Relaxed structures: NdRu2P2

Films of NdRu2P2 with (100) faces were cut to different thicknesses. Each has the bulk's composition, and bare surfaces. The in-plane lattice was held at the bulk's, and all atoms relaxed.

NdRu2P2 (I4/mmm), spin-polarized, not the ground state, relaxed in PBEsol (VASP):
{"group": "I4/mmm", "cell": {"a": 4.009, "c": 9.998}, "sites": [["Nd", "2a", 0, 0, 0], ["P", "4e", 0, 0, 0.3676], ["Ru", "4d", 0, 0.5, 0.25]]}
